Relaxed structures: Sc4Se3Te3

In Sc4Se3Te3, every Sc atom was replaced by Ga or Bi. Each began in the structure of Sc4Se3Te3, and the atoms and the lattice relaxed within its symmetry.

Sc4Se3Te3 (C2), relaxed in optB86b-vdW (VASP):
{"group": "C2", "cell": {"a": 11.569, "b": 6.81, "c": 7.008, "beta": 110.81}, "sites": [["Sc", "4c", 0.1546, 0.6771, 0.9252], ["Sc", "4c", 0.162, 0.3133, 0.3993], ["Se", "2a", 0, 0.4246, 0], ["Se", "4c", 0.1824, 0.9713, 0.2205], ["Te", "2b", 0, 0.5762, 0.5], ["Te", "4c", 0.155, 0.0379, 0.7142]]}

Bi4Se3Te3 (C2), unstable to distortion according to a learned potential, relaxed in optB86b-vdW (VASP):
{"group": "C2", "cell": {"a": 11.143, "b": 7.795, "c": 7.562, "beta": 106.23}, "sites": [["Bi", "4c", 0.1663, 0.6452, 0.9445], ["Bi", "4c", 0.1764, 0.3415, 0.4522], ["Se", "2a", 0, 0.3921, 0], ["Se", "4c", 0.1669, 0.9651, 0.2118], ["Te", "2b", 0, 0.618, 0.5], ["Te", "4c", 0.1361, 0.0431, 0.7127]]}

Ga4Se3Te3 (C2), held on the lattice of Sc4Se3Te3, relaxed in PBEsol (Quantum ESPRESSO):
{"group": "C2", "cell": {"a": 11.491, "b": 6.756, "c": 6.946, "beta": 110.98}, "sites": [["Ga", "4c", 0.1649, 0.6134, 0.8645], ["Ga", "4c", 0.1794, 0.3828, 0.3539], ["Se", "2a", 0, 0.4769, 0], ["Se", "4c", 0.1736, 0.0214, 0.3062], ["Te", "2b", 0, 0.4825, 0.5], ["Te", "4c", 0.1471, 0.0026, 0.7975]]}

Ga4Se3Te3 (C2), held on the lattice of Sc4Se3Te3, relaxed in optB86b-vdW (VASP):
{"group": "C2", "cell": {"a": 11.581, "b": 6.808, "c": 7.007, "beta": 110.83}, "sites": [["Ga", "4c", 0.1654, 0.6155, 0.867], ["Ga", "4c", 0.1792, 0.38, 0.3562], ["Se", "2a", 0, 0.4754, 0], ["Se", "4c", 0.1728, 0.0179, 0.3035], ["Te", "2b", 0, 0.4892, 0.5], ["Te", "4c", 0.1479, 0.0042, 0.7953]]}
